Relaxed structures: SiGe

Films of SiGe with (100) faces were cut to different thicknesses. Hydrogen caps every broken bond. Indices refer to the conventional cell of the ordered crystal (Imm2). On the cubic axes of the simpler crystal in which Si and Ge aren't told apart, (100) is of the type {110}. The in-plane lattice was held at the bulk's, and all atoms relaxed.

SiGe (Imm2), relaxed in PBEsol (GPAW):
{"group": "Imm2", "cell": {"a": 3.938, "b": 11.776, "c": 5.548}, "sites": [["Ge", "2b", 0, 0.5, 0.5075], ["Ge", "4d", 0, 0.3312, 0.246], ["Si", "2a", 0, 0, 0.257], ["Si", "4d", 0, 0.1645, 0.4967]]}

The (100) surface of SiGe (Imm2), 3.9 Å film, hydrogen-capped, relaxed in PBEsol (GPAW):
24
Lattice="11.7764 0 0 0 5.5482 0 0 0 17.5217" pbc="T T F"
H 3.916 2.29 6.518
H 7.86 2.29 6.518
H 5.888 4.647 6.499
H 0 2.247 6.607
H 1.951 4.688 6.589
H 9.825 4.688 6.589
Si 1.937 0.03 7.808
Si 9.839 0.03 7.808
Si 0 1.344 7.817
Ge 3.9 1.389 7.795
Ge 7.876 1.389 7.795
Ge 5.888 5.534 7.785
Ge 0 2.76 9.737
Si 3.951 2.804 9.714
Si 7.826 2.804 9.714
Si 5.888 4.118 9.705
Ge 1.988 4.164 9.727
Ge 9.788 4.164 9.727
H 3.937 1.914 10.932
H 7.839 1.914 10.932
H 5.888 5.021 10.915
H 0 1.873 11.023
H 1.972 5.064 11.003
H 9.804 5.064 11.003

The (100) surface of SiGe (Imm2), 5.9 Å film, hydrogen-capped, relaxed in PBEsol (GPAW):
30
Lattice="11.7764 0 0 0 5.5482 0 0 0 19.4908" pbc="T T F"
H 3.931 2.294 6.535
H 7.845 2.294 6.535
H 5.888 4.64 6.531
H 0 2.244 6.58
H 1.966 4.687 6.579
H 9.81 4.687 6.579
Si 1.936 0.028 7.799
Si 9.84 0.028 7.799
Si 0 1.345 7.793
Ge 3.899 1.391 7.812
Ge 7.877 1.391 7.812
Ge 5.888 5.532 7.816
Ge 0 2.732 9.745
Si 3.942 2.799 9.745
Si 7.834 2.799 9.745
Si 5.888 4.117 9.745
Ge 1.979 4.185 9.745
Ge 9.797 4.185 9.745
Si 1.936 0.028 11.692
Si 9.84 0.028 11.692
Si 0 1.345 11.697
Ge 3.899 1.391 11.679
Ge 7.877 1.391 11.679
Ge 5.888 5.532 11.675
H 0 2.244 12.911
H 1.966 4.687 12.912
H 9.81 4.687 12.912
H 3.931 2.294 12.956
H 7.845 2.294 12.956
H 5.888 4.64 12.96

The (100) surface of SiGe (Imm2), 7.9 Å film, hydrogen-capped, relaxed in PBEsol (GPAW):
36
Lattice="11.7764 0 0 0 5.5482 0 0 0 21.46" pbc="T T F"
H 3.923 2.292 6.532
H 7.853 2.292 6.532
H 5.888 4.644 6.521
H 0 2.245 6.592
H 1.959 4.687 6.585
H 9.817 4.687 6.585
Si 1.935 0.027 7.806
Si 9.842 0.027 7.806
Si 0 1.346 7.806
Ge 3.897 1.39 7.81
Ge 7.879 1.39 7.81
Ge 5.888 5.534 7.809
Si 3.947 2.796 9.746
Si 7.83 2.796 9.746
Si 5.888 4.12 9.739
Ge 0 2.733 9.762
Ge 1.983 4.184 9.756
Ge 9.793 4.184 9.756
Si 1.942 0.022 11.714
Si 9.835 0.022 11.714
Si 0 1.345 11.721
Ge 3.905 1.41 11.704
Ge 7.871 1.41 11.704
Ge 5.888 5.507 11.698
Ge 1.991 4.164 13.65
Ge 9.785 4.164 13.65
Ge 0 2.76 13.651
Si 3.954 2.801 13.654
Si 7.823 2.801 13.654
Si 5.888 4.12 13.654
H 0 1.87 14.938
H 3.929 1.913 14.875
H 7.847 1.913 14.875
H 5.888 5.019 14.868
H 1.965 5.066 14.928
H 9.812 5.066 14.928
